Sr2NiPdIn2 (Pmn21)

This crystal was modelled from SrPdIn (Pnma) by replacing 50% of the Pd by Ni in an ordered pattern.

Method
The geometry is from r2SCAN (VASP, 450 eV cutoff) under symmetry constraints. Single-point runs followed with the hybrid HSE06 (VASP). Values from PBEsol (VASP) and the machine-learned potential SevenNet-l3i5 follow a separate relaxation.

Computing times, on virtual CPUs of a shared Intel Xeon server
Method | k-points | One run
r2SCAN (VASP) | 4×7×4 | not given
r2SCAN (GPAW) | 4×7×4 | 31 min on 8 CPUs
PBEsol (VASP) | 4×7×4 | not given
HSE06 (VASP) | 4×8×4 | not given
SevenNet-l3i5 | n/a | under 1 s on 1 CPU
One run is the wall time to compute the 12-atom cell from scratch, at fixed geometry with those k-points, plus any analysis of its bands, orbitals and charges, which differs between methods. HSE06 (VASP) takes its exact exchange from every second k-point along each axis.

The properties listed below are for a state with no moment on Ni. HSE06 tends to make a metal's bands too wide and its moments too large, so a GGA is often nearer to measurement. The density of states is a broadened average over interpolated bands, and can be 20% or more from the value at the Fermi level itself.

Properties
Formation energy (eV/atom): r2SCAN gives −0.492, PBEsol gives −0.449, SevenNet-l3i5 gives −0.455
Volume per atom (Å³): r2SCAN gives 24.15, PBEsol gives 23.34, SevenNet-l3i5 gives 24.85
Density of states within 0.4 eV of E_F (states/eV per atom): r2SCAN gives 0.58, HSE06 gives 0.42, PBEsol gives 0.59

It has no band gap in r2SCAN. It has none in HSE06 either.

Structure
The crystal is orthorhombic (Pmn21). Its primitive cell in fractional coordinates:
a, b, c = 7.558, 4.543, 8.439 Å; α, β, γ = 90°, 90°, 90°
Sr 0.5289 0.25 0.6775
Sr 0.4652 0.75 0.3221
Sr 0.9711 0.75 0.1775
Sr 0.0348 0.25 0.8221
Pd 0.7803 0.25 0.3768
Pd 0.7197 0.75 0.8768
Ni 0.2125 0.75 0.6219
Ni 0.2875 0.25 0.1219
In 0.6356 0.25 0.0644
In 0.3484 0.75 0.9373
In 0.8644 0.75 0.5644
In 0.1516 0.25 0.4373